Tetragonal Ag2InTaO5 from first principles

This crystal was built from Ag2InNbO5 (P4mm; itself made from Na2Hf2O5 by substitution) by replacing Nb by Ta.

How was it computed?
The geometry is from r2SCAN (VASP, 520 eV cutoff) under symmetry constraints. Single-point runs followed with PBEsol (Quantum ESPRESSO). Values from PBE (VASP) and the machine-learned potential CHGNet 0.3.0 follow a separate relaxation.

Computing times, on virtual CPUs of a shared server
Method | k-points | One run
r2SCAN (VASP) | 8×8×4 | not given
r2SCAN (GPAW) | 8×8×4 | 3.2 min on 8 CPUs
PBE (VASP) | 8×8×4 | not given
PBEsol (Quantum ESPRESSO) | 8×8×4 | not given
r2SCAN+rVV10 (VASP) | 8×8×4 | not given
CHGNet 0.3.0 | n/a | under 1 s on 1 CPU
One run is the wall time to compute the 9-atom cell from scratch, at fixed geometry with those k-points, plus any analysis of its bands, orbitals and charges, which differs between methods.

A machine-learned potential finds that this structure, once disturbed, distorts and gains at least 137 meV per atom. The density of states is a broadened average over interpolated bands, and can be 20% or more from the value at the Fermi level itself.

Where are the atoms?
The crystal is tetragonal, P4mm (No. 99), with a = 3.978 Å, c = 8.212 Å. Its sites are O 2c (0, 1/2, 0.212), 2c (0, 1/2, 0.795), 1b (1/2, 1/2, 0.533); Ta 1b (1/2, 1/2, 0.752); Ag 1a (0, 0, 0.026), 1a (0, 0, 0.412); In 1b (1/2, 1/2, 0.263).

What does the calculation predict?
Band gap (eV): r2SCAN gives 0.13, PBE gives 0.00, PBEsol gives 0.00
Formation energy (eV/atom): r2SCAN gives −1.507, PBE gives −1.302
Volume per atom (Å³): r2SCAN gives 14.44, PBE gives 15.01, CHGNet 0.3.0 gives 15.07
Density of states at E_F (states/eV per atom): PBE gives 0.06, PBEsol gives 0.06

What is known of its stability?
At 0 K, CHGNet 0.3.0 finds it unstable against strain.